Monoclinic Pd2GeSe6 from first principles

This crystal was derived from Pd2GeO6 (C2/m) by replacing O by Se.

How was it computed?
The geometry is from r2SCAN+D3(BJ) (VASP, 520 eV cutoff) under symmetry constraints. Values from rev-vdW-DF2 (VASP) follow a separate relaxation.

Computing times, on virtual CPUs of a shared Intel Xeon server
Method | k-points | One run
r2SCAN+D3(BJ) (VASP) | 9×5×9 | 3.9 min on 6 CPUs
rev-vdW-DF2 (VASP) | 9×5×9 | 2.7 min on 4 CPUs
r2SCAN (VASP) | 9×5×9 | 10 min on 2 CPUs
MS-PBEl (VASP) | 9×5×9 | 9.7 min on 2 CPUs
HSE06+D3(BJ) (VASP) | 5×3×5 | 26 min on 16 CPUs
One run is the wall time to compute the 9-atom cell from scratch, at fixed geometry with those k-points, plus any analysis of its bands, orbitals and charges, which differs between methods.

The cell's proportions changed by 51% as it relaxed. The density of states is a broadened average over interpolated bands, and can be 20% or more from the value at the Fermi level itself.

Where are the atoms?
data_Pd2GeSe6
_symmetry_space_group_name_H-M 'C2/m'
_symmetry_Int_Tables_number 12
_cell_length_a 12.349
_cell_length_b 3.71
_cell_length_c 8.259
_cell_angle_alpha 90
_cell_angle_beta 98.59
_cell_angle_gamma 90
loop_
_atom_site_label
_atom_site_fract_x
_atom_site_fract_y
_atom_site_fract_z
Se1 0.1965 0 0.1359
Se2 0.1399 0 0.5271
Se3 0.4681 0 0.205
Ge1 0 0 0
Pd1 0.6659 0 0.3302

What does the calculation predict?
Property | r2SCAN+D3(BJ) | rev-vdW-DF2
Formation energy (eV/atom) | −0.295 | −0.272
Volume per atom (Å³) | 20.78 | 20.50
Density of states at E_F (states/eV per atom) | 0.23 | 0.32

It has no band gap in r2SCAN+D3(BJ).